Computed properties of In5Bi (R32)

The starting structure is a calculated one, made by putting other elements into a structure from the Materials Project or the Crystallography Open Database and relaxing it with the learned potential PET-OMat.

Structure relaxed by r2SCAN in our DFT code. Relaxed separately: PBEsol (our DFT code) and the machine-learned potential PET-MAD-S 1.6.

Computing times, on virtual CPUs of a shared AMD EPYC server
Method | k-points | One run
r2SCAN (our DFT code) | 7×7×7 | 72 s on 1 CPU
r2SCAN (VASP) | 7×7×7 | not given
PBEsol (our DFT code) | 7×7×7 | 50 s on 1 CPU
r2SCAN+SOC (our DFT code) | 7×7×7 | 2.2 min on 1 CPU
HSE06 (our DFT code) | 7×7×7 | 81 s on 8 CPUs
HSE12s (our DFT code) | 7×7×7 | 79 s on 8 CPUs
PET-MAD-S 1.6 | n/a | under 1 s on 1 CPU
One run is the wall time to compute the 6-atom cell from scratch, at fixed geometry with those k-points, plus any analysis of its bands, orbitals and charges, which differs between methods.

The density of states is a broadened average over interpolated bands, and can be 20% or more from the value at the Fermi level itself.

The crystal is trigonal (R32). Its primitive cell in POSCAR format:
In5Bi
1.0
2.8756 1.6602 5.8118
-2.8756 1.6602 5.8118
0 -3.3205 5.8118
In Bi
5 1
Direct
0.1789 0.1789 0.1789
0.8211 0.8211 0.8211
0.3266 0.6734 0
0 0.3266 0.6734
0.6734 0 0.3266
0.5 0.5 0.5

At 0 K, PBEsol finds almost no stiffness against one strain. In r2SCAN it is unstable against its elements.

Property | Method and value
Formation energy (eV/atom) | r2SCAN gives 0.043, PBEsol gives 0.018, PET-MAD-S 1.6 gives 0.038
Volume per atom (Å³) | r2SCAN gives 27.75, PBEsol gives 26.72, PET-MAD-S 1.6 gives 27.38
Density of states at E_F (states/eV per atom) | r2SCAN gives 0.43, PBEsol gives 0.47
Highest phonon at Γ (cm⁻¹) | PBEsol gives 100, PET-MAD-S 1.6 gives 100

It has no band gap in r2SCAN. It has none in HSE06 or HSE12s either.